Relaxed structures: BaSrCd2

In BaSrCd2, a fraction x of the Ba atoms was replaced by Ca. Every composition used one cell of 16 atoms with 4 of these sites, and the atoms and the lattice relaxed.

Ba3CaSr4Cd8 (R3m), relaxed in PBEsol:
{"group": "R3m", "cell": {"a": 9.888, "c": 21.569}, "sites": [["Ba", "9b", 0.0103, 0.5051, 0.9934], ["Ca", "3a", 0, 0, 0.0058], ["Cd", "3a", 0, 0, 0.4336], ["Cd", "3a", 0, 0, 0.7472], ["Cd", "9b", 0, 0.5, 0.7604], ["Cd", "9b", 0.1679, 0.3358, 0.752], ["Sr", "3a", 0, 0, 0.175], ["Sr", "9b", 0.1778, 0.3556, 0.511]]}

Ba3CaSr4Cd8 (R3m), relaxed in HSE06:
{"group": "R3m", "cell": {"a": 10.105, "c": 22.512}, "sites": [["Ba", "9b", 0.0086, 0.5043, 0.9948], ["Ca", "3a", 0, 0, 0.006], ["Cd", "3a", 0, 0, 0.4328], ["Cd", "3a", 0, 0, 0.7481], ["Cd", "9b", 0.0005, 0.5003, 0.7601], ["Cd", "9b", 0.1678, 0.3356, 0.7525], ["Sr", "3a", 0, 0, 0.1737], ["Sr", "9b", 0.1775, 0.3551, 0.5096]]}

BaCaSr2Cd4 (Pm), relaxed in r2SCAN:
{"group": "Pm", "cell": {"a": 7.67, "b": 4.988, "c": 8.588, "beta": 111.07}, "sites": [["Ba", "1b", 0.9689, 0.5, 0.472], ["Ca", "1a", 0.0159, 0, 0.0233], ["Cd", "1a", 0.2384, 0, 0.7472], ["Cd", "1a", 0.2937, 0, 0.4304], ["Cd", "1b", 0.2282, 0.5, 0.9134], ["Cd", "1b", 0.2984, 0.5, 0.2655], ["Sr", "1a", 0.5303, 0, 0.1466], ["Sr", "1b", 0.5442, 0.5, 0.7076]]}

BaCaSr2Cd4 (Pm), relaxed in PBEsol:
{"group": "Pm", "cell": {"a": 7.304, "b": 4.953, "c": 8.537, "beta": 112.08}, "sites": [["Ba", "1b", 0.9623, 0.5, 0.4675], ["Ca", "1a", 0.0141, 0, 0.026], ["Cd", "1a", 0.2324, 0, 0.7445], ["Cd", "1a", 0.2975, 0, 0.4321], ["Cd", "1b", 0.2217, 0.5, 0.9112], ["Cd", "1b", 0.3033, 0.5, 0.267], ["Sr", "1a", 0.5353, 0, 0.1448], ["Sr", "1b", 0.5514, 0.5, 0.7128]]}

BaCaSr2Cd4 (Pm), relaxed in HSE06:
{"group": "Pm", "cell": {"a": 7.649, "b": 5.06, "c": 8.695, "beta": 111.4}, "sites": [["Ba", "1b", 0.9701, 0.5, 0.4702], ["Ca", "1a", 0.0143, 0, 0.0244], ["Cd", "1a", 0.2349, 0, 0.7463], ["Cd", "1a", 0.2952, 0, 0.4313], ["Cd", "1b", 0.2259, 0.5, 0.9126], ["Cd", "1b", 0.3018, 0.5, 0.2664], ["Sr", "1a", 0.5307, 0, 0.1442], ["Sr", "1b", 0.5452, 0.5, 0.7105]]}

BaCa3Sr4Cd8 (R3m), relaxed in PBEsol:
{"group": "R3m", "cell": {"a": 9.808, "c": 19.872}, "sites": [["Ba", "3a", 0, 0, 0.4807], ["Ca", "9b", 0.1841, 0.3682, 0.8372], ["Cd", "3a", 0, 0, 0.2795], ["Cd", "3a", 0, 0, 0.8891], ["Cd", "9b", 0.167, 0.334, 0.2598], ["Cd", "9b", 0.1675, 0.3351, 0.5782], ["Sr", "3a", 0, 0, 0.6926], ["Sr", "9b", 0.0386, 0.5193, 0.6815]]}

BaCa3Sr4Cd8 (R3m), relaxed in HSE06:
{"group": "R3m", "cell": {"a": 9.89, "c": 21.235}, "sites": [["Ba", "3a", 0, 0, 0.4822], ["Ca", "9b", 0.19, 0.3799, 0.8374], ["Cd", "3a", 0, 0, 0.2886], ["Cd", "3a", 0, 0, 0.8786], ["Cd", "9b", 0.1669, 0.3338, 0.2626], ["Cd", "9b", 0.1686, 0.3372, 0.5764], ["Sr", "3a", 0, 0, 0.6949], ["Sr", "9b", 0.0426, 0.5213, 0.6794]]}

CaSrCd2 (R3m), relaxed in r2SCAN:
{"group": "R3m", "cell": {"a": 4.939, "c": 20.336}, "sites": [["Ca", "3a", 0, 0, 0.0021], ["Cd", "3a", 0, 0, 0.4137], ["Cd", "3a", 0, 0, 0.7519], ["Sr", "3a", 0, 0, 0.1852]]}

CaSrCd2 (R3m), relaxed in PBEsol:
{"group": "R3m", "cell": {"a": 4.935, "c": 18.873}, "sites": [["Ca", "3a", 0, 0, 0.9999], ["Cd", "3a", 0, 0, 0.4129], ["Cd", "3a", 0, 0, 0.7515], ["Sr", "3a", 0, 0, 0.1887]]}

CaSrCd2 (R3m), relaxed in HSE06:
{"group": "R3m", "cell": {"a": 5.004, "c": 20.269}, "sites": [["Ca", "3a", 0, 0, 0.9984], ["Cd", "3a", 0, 0, 0.2481], ["Cd", "3a", 0, 0, 0.5862], ["Sr", "3a", 0, 0, 0.8144]]}
